Mn4NiC2As (P-6m2)

Mn4NiC2As was built from Mn4AuC2As (P-6m2) by replacing Au by Ni.

Structure relaxed by r2SCAN in a DFT program. Relaxed separately: the hybrid HSE06 and PBEsol.

Computing times, on virtual CPUs of a shared AMD EPYC server
Method | k-points | One run
r2SCAN | 13×13×3 | 1.7 min on 1 CPU
PBEsol | 13×13×3 | 55 s on 1 CPU
r2SCAN+rVV10 | 13×13×3 | 87 s on 1 CPU
HSE06 | 11×11×3 | 90 s on 8 CPUs
HISS | 11×11×3 | 2 min on 12 CPUs
PBEsol+DMFT (w2dynamics) | 20×20×4 | not given
One run is the wall time to compute the 8-atom cell from scratch, at fixed geometry with those k-points, plus any analysis of its bands, orbitals and charges, which differs between methods. DMFT's k-points and times are for primitive cells, which can have fewer atoms, and one run covers its bands and all the iterations of its loop.

r2SCAN tends to overstate a metal's moments. The formation energy's elemental references include diamond-cubic C and antiferromagnetic fcc Mn. HSE06 tends to make a metal's bands too wide and its moments too large, so a GGA is often nearer to measurement. The density of states is a broadened average over interpolated bands, and can be 20% or more from the value at the Fermi level itself. Bulk Mn4NiC2As was computed with parallel spins. At its relaxed geometry under PBEsol, the lower of two antiparallel starts ends within 15 meV per magnetic atom, so the true order is left open. That test may not hold for r2SCAN, which finds much larger moments.

Property | r2SCAN | HSE06 | PBEsol
Formation energy (eV/atom) | −0.027 | n/a | −0.018
Spin moment per atom (μB) | 1.37 | 1.77 | 1.04
Volume per atom (Å³) | 11.07 | n/a | 10.42
Bulk modulus (GPa) | 141 | n/a | 177
Density of states at E_F (states/eV per atom) | 0.52 | 0.22 | 0.73
Shear modulus (GPa) | 70 | n/a | 82

It has no band gap in r2SCAN. It has none in HSE06 or HISS either. The machine-learned potential PET-OMat-S disagrees on the shear modulus, giving 31 GPa. Dynamical mean-field theory (PBEsol+DMFT in w2dynamics; U = 6 eV and J = 0.76 eV on Mn d; U = 8.5 eV and J = 0.93 eV on Ni d; a static U of 2 eV on As p) describes the paramagnet at 600 K. Such results depend on U and J, and some true Mott insulators stay metals. The paramagnet is a bad metal, in which d electrons of Mn scatter too strongly to form quasiparticles, so it has no mass enhancement. It has unscreened d moments of up to 2.4 μB.

At 0 K, PBEsol finds no imaginary vibration at the zone centre.

data_Mn4NiC2As
_symmetry_space_group_name_H-M 'P-6m2'
_symmetry_Int_Tables_number 187
_cell_length_a 2.924
_cell_length_b 2.924
_cell_length_c 11.965
_cell_angle_alpha 90
_cell_angle_beta 90
_cell_angle_gamma 120
loop_
_atom_site_label
_atom_site_fract_x
_atom_site_fract_y
_atom_site_fract_z
C1 0.3333 0.6667 0.2499
Mn1 0.6667 0.3333 0.342
Mn2 0 0 0.1597
As1 0 0 0.5
Ni1 0.6667 0.3333 0